Relaxed structures: Cu4ZnGe

In Cu4ZnGe, every Ge atom was replaced by Al, In, Sn or Pb. Each began in the structure of Cu4ZnGe, and the atoms and the lattice relaxed within its symmetry.

Cu4ZnGe (started in P-1), relaxed in PBEsol (GPAW) (doubtful: it relaxed to a cell whose proportions differ from the given one's by over 8%):
{"group": "C2/m", "cell": {"a": 8.55, "b": 2.679, "c": 7.181, "beta": 114.73}, "sites": [["Cu", "4i", 0.1662, 0.5, 0.3317], ["Cu", "4i", 0.1704, 0.5, 0.8367], ["Ge", "2c", 0, 0, 0.5], ["Zn", "2a", 0, 0, 0]]}

Cu4ZnAl (started in P-1), relaxed in PBEsol (GPAW) (doubtful: it relaxed to a cell whose proportions differ from the given one's by over 8%):
{"group": "C2/m", "cell": {"a": 8.605, "b": 2.68, "c": 6.957, "beta": 113.84}, "sites": [["Al", "2c", 0, 0, 0.5], ["Cu", "4i", 0.1667, 0.5, 0.3334], ["Cu", "4i", 0.1678, 0.5, 0.8338], ["Zn", "2a", 0, 0, 0]]}

Cu4ZnSn (started in P-1), relaxed in PBEsol (GPAW) (doubtful: it relaxed to a cell whose proportions differ from the given one's by over 8%):
{"group": "C2/m", "cell": {"a": 8.611, "b": 3.386, "c": 5.89, "beta": 109.13}, "sites": [["Cu", "4i", 0.1679, 0.5, 0.8565], ["Cu", "4i", 0.1736, 0.5, 0.3125], ["Sn", "2c", 0, 0, 0.5], ["Zn", "2a", 0, 0, 0]]}

Cu4ZnPb (P-1), relaxed in PBEsol (GPAW):
{"group": "P-1", "cell": {"a": 3.389, "b": 4.584, "c": 6.321, "alpha": 107.16, "beta": 90.73, "gamma": 111.58}, "sites": [["Cu", "2i", 0.325, 0.6622, 0.7153], ["Cu", "2i", 0.3341, 0.6633, 0.1315], ["Pb", "1b", 0, 0, 0.5], ["Zn", "1a", 0, 0, 0]]}

Cu4ZnPb (P-1), held on the lattice of Cu4ZnGe, relaxed in r2SCAN (VASP):
{"group": "P-1", "cell": {"a": 2.687, "b": 4.488, "c": 6.789, "alpha": 97.01, "beta": 101.4, "gamma": 107.36}, "sites": [["Cu", "2i", 0.1827, 0.5116, 0.854], ["Cu", "2i", 0.3604, 0.0271, 0.6936], ["Pb", "1h", 0.5, 0.5, 0.5], ["Zn", "1a", 0, 0, 0]]}

Cu4ZnPb (P-1), held on the lattice of Cu4ZnGe, relaxed in PBEsol (GPAW) (doubtful: it relaxed to a cell whose proportions differ from the given one's by over 8%):
{"group": "P-1", "cell": {"a": 2.68, "b": 4.481, "c": 6.775, "alpha": 97.01, "beta": 101.38, "gamma": 107.32}, "sites": [["Cu", "2i", 0.1827, 0.5119, 0.8531], ["Cu", "2i", 0.3596, 0.0262, 0.6923], ["Pb", "1h", 0.5, 0.5, 0.5], ["Zn", "1a", 0, 0, 0]]}
